Monoclinic Ga6As2Sb3P from first principles

This crystal was built from Ga3AsSb2 (Cmc21; itself made from GaSb by substitution) by replacing 25% of the Sb by P in an ordered pattern.

We optimised the atoms and lattice with plane-wave PBEsol, keeping the symmetry. For comparison we relaxed it with the machine-learned potential MACE-MPA-0+D3(BJ).

Computing times, on virtual CPUs of a shared Intel Xeon (Granite Rapids) server
Method | k-points | One run
PBEsol | 6×4×6 | 3 min on 2 CPUs
B3LYP+D3(BJ)-ATM | 3×2×3 | 7.4 min on 2 CPUs
MACE-MPA-0+D3(BJ) | n/a | under 1 s on 1 CPU
One run is the wall time to compute the 12-atom cell from scratch, at fixed geometry with those k-points, plus any analysis of its bands, orbitals and charges, which differs between methods.

The formation energy's elemental references include orthorhombic P.

The crystal is monoclinic (Cm). Its primitive cell in extended XYZ format, in Å:
12
Lattice="4.1286 0 0 0 -0.0011 6.7843 2.0643 -10.7089 0.0017" pbc="T T T"
Ga 4.129 -9.439 0.169
Ga 2.064 -8.5 3.465
Ga 2.064 -6.12 6.682
Ga 4.129 -4.611 3.297
Ga 4.129 -2.373 0.094
Ga 2.064 -1.082 3.271
As 2.064 -8.44 5.977
As 4.129 -2.267 2.534
P 4.129 -9.504 2.588
Sb 2.064 -6.006 2.514
Sb 4.129 -4.782 5.897
Sb 2.064 -1.136 5.921

At 0 K, MACE-MPA-0+D3(BJ) finds no imaginary vibration in a supercell of 48 atoms. Its PBEsol energy of mixing from Ga3AsSb2 and Ga3AsP2 in the Cmc21 structure is +27 meV/atom.

Property | PBEsol | MACE-MPA-0+D3(BJ)
Formation energy (eV/atom) | −0.182 | −0.194
Volume per atom (Å³) | 25.00 | 25.23
Bulk modulus (GPa) | n/a | 65

It has no band gap in PBEsol.